Monoclinic SrMg5O6 from first principles

SrMg5O6 was derived from SrCa5O6 (C2/m) by replacing Ca by Mg.

How was it computed?
HSE06: hybrid DFT (VASP), gave the structure
r2SCAN: meta-GGA DFT (VASP), relaxed for itself
SevenNet-l3i5+D3(BJ): machine-learned potential, relaxed for itself
SCAN: meta-GGA DFT (VASP), at the HSE06 geometry

Computing times, on virtual CPUs of a shared Intel Xeon server
Method | k-points | One run
HSE06 (VASP) | 3×3×3 | not given
r2SCAN (VASP) | 6×6×5 | not given
SCAN (VASP) | 6×6×5 | not given
TASK (GPAW) | 6×6×5 | 8 min on 4 CPUs
RS-DDH (VASP) | 3×3×3 | not given
HSE06+BSE (VASP) | 5×5×4 | not given
SevenNet-l3i5+D3(BJ) | n/a | 1.9 s on 1 CPU
One run is the wall time to compute the 12-atom cell from scratch, at fixed geometry with those k-points, plus any analysis of its bands, orbitals and charges, which differs between methods. One run of RS-DDH (VASP) leaves out the run for its permittivity. Semilocal runs correct the energies, forces and stresses of HSE06 (VASP) for a coarse k-mesh, and a single run's time leaves them out. The time of a method with +BSE in its name includes its semilocal bands and screening, but not the run whose gap it borrows.

The HSE06 k-mesh is coarse, which can put its gap about 0.05 eV off.

Where are the atoms?
Monoclinic, C2/m (No. 12), with a = 5.396 Å, b = 9.384 Å, c = 5.365 Å, β = 109.4°
O 4i (0.268, 0, 0.726), 8j (0.270, 0.182, 0.256)
Mg 2d (0, 1/2, 1/2), 4g (0, 0.331, 0), 4h (0, 0.172, 1/2)
Sr 2a (0, 0, 0)

Sr has 6 O at 2.36 to 2.38 Å; Mg has 6 O at 2.01 to 2.26 Å.

What does the calculation predict?
Property | Method and value
Band gap (eV) | HSE06 gives 5.65, r2SCAN gives 4.80, SCAN gives 4.75
Formation energy (eV/atom) | HSE06 gives −2.679, r2SCAN gives −2.866, SevenNet-l3i5+D3(BJ) gives −2.700
Volume per atom (Å³) | HSE06 gives 10.68, r2SCAN gives 10.68, SevenNet-l3i5+D3(BJ) gives 10.70
Bulk modulus (GPa) | SevenNet-l3i5+D3(BJ) gives 130
Harmonic-mean electron mass (m_e) | r2SCAN gives 0.347
Harmonic-mean hole mass (m_e) | r2SCAN gives 0.95

In HSE06 the gap is direct; the valence edge is mainly O p; the conduction edge is mainly O s and Mg s. Excitons were added by the Bethe-Salpeter equation (HSE06+BSE, in VASP), on PBEsol bands moved rigidly to the gap of HSE06. The equation's k-mesh and limited bands can put its refractive index 5% off, or 10% near the absorption edge. HSE06's gap is often 1 to 3 eV too narrow in a wide-gap crystal, and about 1 eV in a thin film, which puts the excitons too low by as much, and an index up to 15% too high. In HSE06+BSE, the mean refractive index at 589 nm is 1.93.

What is known of its stability?
At 0 K, SevenNet-l3i5+D3(BJ) finds no imaginary vibration at the zone centre.